Relaxed structures: Cu3Sn

Biaxial strain was applied to Cu3Sn in the (001) plane. Positive strain is tensile. The atoms and the rest of the lattice relaxed, so that the only stress is the imposed one.

Cu3Sn (Pmmn), -1.6% biaxial strain in the (001) plane, relaxed in PBE (GPAW):
{"group": "Pmmn", "origin": 2, "cell": {"a": 4.276, "b": 5.41, "c": 5.016}, "sites": [["Cu", "2b", 0.25, 0.75, 0.292], ["Cu", "4e", 0.25, 0.0029, 0.8484], ["Sn", "2a", 0.25, 0.25, 0.3507]]}

Cu3Sn (Pmmn), -0.8% biaxial strain in the (001) plane, relaxed in PBE (GPAW):
{"group": "Pmmn", "origin": 2, "cell": {"a": 4.311, "b": 5.454, "c": 4.962}, "sites": [["Cu", "2b", 0.25, 0.75, 0.2951], ["Cu", "4e", 0.25, 0.003, 0.847], ["Sn", "2a", 0.25, 0.25, 0.3475]]}

Cu3Sn (Pmmn), +0.8% biaxial strain in the (001) plane, relaxed in PBE (GPAW):
{"group": "Pmmn", "origin": 2, "cell": {"a": 4.381, "b": 5.542, "c": 4.844}, "sites": [["Cu", "2b", 0.25, 0.75, 0.3015], ["Cu", "4e", 0.25, 0.0019, 0.844], ["Sn", "2a", 0.25, 0.25, 0.3416]]}

Cu3Sn (Pmmn), +1.6% biaxial strain in the (001) plane, relaxed in PBE (GPAW):
{"group": "Pmmn", "origin": 2, "cell": {"a": 4.415, "b": 5.586, "c": 4.787}, "sites": [["Cu", "2b", 0.25, 0.75, 0.3044], ["Cu", "4e", 0.25, 0.0008, 0.8422], ["Sn", "2a", 0.25, 0.25, 0.3387]]}

Cu3Sn (Pmmn), +1.6% biaxial strain in the (001) plane, other dimensions held, relaxed in PBE (GPAW):
{"group": "Pmmn", "origin": 2, "cell": {"a": 4.415, "b": 5.586, "c": 4.906}, "sites": [["Cu", "2b", 0.25, 0.75, 0.2976], ["Cu", "4e", 0.25, 0.0026, 0.8451], ["Sn", "2a", 0.25, 0.25, 0.343]]}
